Relaxed structures: Fe4O5

In Fe4O5, every O atom was replaced by S or Se. Each began in the structure of Fe4O5, and the atoms and the lattice relaxed within its symmetry.

Fe4O5 (Cmcm), spin-polarized, not the ground state, unstable to distortion according to a learned potential, relaxed in PBEsol:
{"group": "Cmcm", "cell": {"a": 2.802, "b": 9.548, "c": 12.458}, "sites": [["Fe", "4a", 0, 0, 0], ["Fe", "4c", 0, 0.4991, 0.25], ["Fe", "8f", 0, 0.2624, 0.1172], ["O", "4c", 0, 0.1564, 0.25], ["O", "8f", 0, 0.0826, 0.6405], ["O", "8f", 0, 0.3685, 0.5375]]}

Fe4Se5 (Cmcm), spin-polarized, not the ground state, unstable to distortion according to a learned potential, relaxed in r2SCAN (doubtful):
{"group": "Cmcm", "cell": {"a": 3.568, "b": 12.053, "c": 15.737}, "sites": [["Fe", "4a", 0, 0, 0], ["Fe", "4c", 0, 0.492, 0.75], ["Fe", "8f", 0, 0.2657, 0.112], ["Se", "4c", 0, 0.1645, 0.25], ["Se", "8f", 0, 0.0842, 0.6458], ["Se", "8f", 0, 0.3591, 0.5352]]}
